Relaxed structures: Sc6AlInN8

One point defect at a time was put into Sc6AlInN8: Sc vacancy (site 1 of 4); H interstitial. The perfect cell has 32 atoms. Its lattice was held, and the atoms relaxed.

A neutral Sc vacancy (site 1 of 4) in Sc6AlInN8 (P2/m), 32-atom cell, spin-polarized, relaxed in PBE (VASP):
{"group": "C2/m", "cell": {"a": 11.056, "b": 6.38, "c": 10.935, "beta": 109.51}, "sites": [["Al", "2c", 0, 0, 0.5], ["Al", "2d", 0, 0.5, 0.5], ["In", "4f", 0.25, 0.25, 0.5], ["N", "4i", 0.1125, 0.5, 0.3788], ["N", "4i", 0.1149, 0, 0.3739], ["N", "4i", 0.1265, 0.5, 0.8766], ["N", "4i", 0.1327, 0, 0.866], ["N", "8j", 0.1128, 0.2503, 0.6154], ["N", "8j", 0.1343, 0.2627, 0.1368], ["Sc", "2b", 0, 0.5, 0], ["Sc", "4e", 0.25, 0.25, 0], ["Sc", "4i", 0.2453, 0, 0.2463], ["Sc", "4i", 0.2475, 0, 0.7424], ["Sc", "8j", 0.0014, 0.2449, 0.7543]]}

A neutral H interstitial in Sc6AlInN8 (P2/m), 32-atom cell, relaxed in PBE (VASP):
33
Lattice="3.1901 -5.5254 0 -3.1923 -5.5267 -0.0088 3.1773 1.8344 -10.3009" pbc="T T T"
N 3.216 -7.354 -9.022
N 1.62 -4.589 -9.022
N 4.789 -4.602 -9.046
N 3.195 -1.839 -9.038
Sc 1.608 -8.254 -7.791
Sc 0.036 -5.531 -7.791
Sc 3.232 -5.501 -7.752
Sc 1.631 -2.742 -7.758
N -0.008 -3.688 -6.53
N 1.531 -6.483 -6.447
N 3.339 -3.645 -6.396
N 1.703 -0.811 -6.396
Al -1.376 -4.478 -5.462
Al 0.042 -7.343 -5.175
In 1.636 -4.577 -5.209
In 0.045 -1.82 -5.209
N 1.523 -8.364 -4.003
N -0.101 -5.55 -4.003
H 4.009 -5.053 -3.913
N 1.707 -2.698 -3.925
N 3.123 -5.564 -3.785
Sc -0.05 -3.713 -2.658
Sc -0.034 -9.161 -2.565
Sc -1.57 -6.5 -2.565
Sc 1.567 -6.463 -2.582
N 0.003 -7.365 -1.333
N -1.589 -4.601 -1.349
N 1.584 -4.605 -1.345
N -0.006 -1.852 -1.345
Sc -3.177 -5.518 -0.038
Sc 0.015 -5.511 -0.029
Sc -1.575 -2.757 -0.029
Sc 1.6 -2.76 -0.023
